Crystal record: MnTe2O6 (P21/c)

The starting structure is that of MnSe2O6 (P21/c), with Se replaced by Te.

VASP relaxed the atoms and the lattice in PBE+U, with PBE PAW potentials (O, Mn_pv, Te), a 520 eV cutoff, Gaussian smearing of 0.05 eV, U = 3.9 eV on Mn d and 5×3×3 k-points along the computed cell's own vectors. r2SCAN was run once at that geometry, with no U, from the same starting spins. The spins are collinear and spin–orbit coupling is left out, so no moment has an orbital part. An atom's moment is the part within a sphere round it, so the atoms' moments needn't add up to the cell's. In a test, such moments on V to Ni lay typically 0.2 to 0.4 μB from measured ordered moments. In a test, a search of spin orders like the one below ended with antiparallel spins for three in four known antiferromagnets, and with parallel ones for seven in eight ferromagnets.

Computing times, on virtual CPUs of a shared Intel Xeon server
Method | k-points | Work | Runs | Total CPU time
PBE+U (VASP) | 5×3×3 | 1 cell of 18 atoms, relaxed | 5 | 41 min
r2SCAN (VASP) | 5×3×3 | 1 cell of 18 atoms, fixed geometry | 1 | 30 min
A total includes any relaxation, mostly from another method's geometry, and further runs for band edges, spin states, other properties or references, whose cells and meshes can differ.

The PBE+U formation energy is against the pure elements, each relaxed by the same method but with no U on Mn. It includes the fitted corrections of Wang et al. (2021) that the Materials Project uses: −0.687 eV for each O and −1.668 eV for each Mn. In a test on known compounds, such values lay typically 0.05 eV per atom from measured enthalpies, and over 0.18 in one case of ten. It doesn't show whether the crystal is stable against other compounds.

Property | Method and value
Net spin moment of the 18-atom cell | PBE+U gives 6.00 μB, r2SCAN gives 6.00 μB
Formation energy | PBE+U gives −1.616 eV/atom
Volume | PBE+U gives 15.45 Å³ per atom

In PBE+U the state given has parallel spins, and a gap at the computed k-points. Its spins started with sizes of 5 μB on Mn. The crystal was first relaxed from a start with parallel spins, and one other pattern of signs was then tried at that geometry. The first state is the one given. The other had antiparallel spins that cancel, and lay 7 meV per atom of Mn above it. So small a difference leaves the true order open. The relaxation kept the symmetry of the atoms and their starting spins. Any distortions of under 0.02 Å were then averaged out.

The crystal is monoclinic (P21/c). Its 18-atom cell in fractional coordinates:
a, b, c = 5.314, 7.002, 9.081 Å; α, β, γ = 90°, 124.6°, 90°
O 0.8163 0.4197 0.2569
O 0.1837 0.9197 0.2431
O 0.1837 0.5803 0.7431
O 0.8163 0.0803 0.7569
O 0.2685 0.2196 0.0831
O 0.7315 0.7196 0.4169
O 0.6958 0.3499 0.4993
O 0.3042 0.8499 0.0007
O 0.3042 0.6501 0.5007
O 0.6958 0.1501 0.9993
O 0.2685 0.2804 0.5831
O 0.7315 0.7804 0.9169
Mn 0 0.5 0.5
Mn 0 0 0
Te 0.3075 0.8433 0.7882
Te 0.6925 0.3433 0.7118
Te 0.3075 0.6567 0.2882
Te 0.6925 0.1567 0.2118

Spin moments in μB, in the same order of atoms:
PBE+U: −0.04 −0.04 −0.04 −0.04 −0.04 −0.04 −0.03 −0.03 −0.03 −0.03 −0.04 −0.04 3.10 3.10 0.03 0.03 0.03 0.03
r2SCAN: 0.00 0.00 0.00 0.00 −0.01 −0.01 0.00 0.00 0.00 0.00 −0.01 −0.01 2.88 2.88 0.03 0.03 0.03 0.03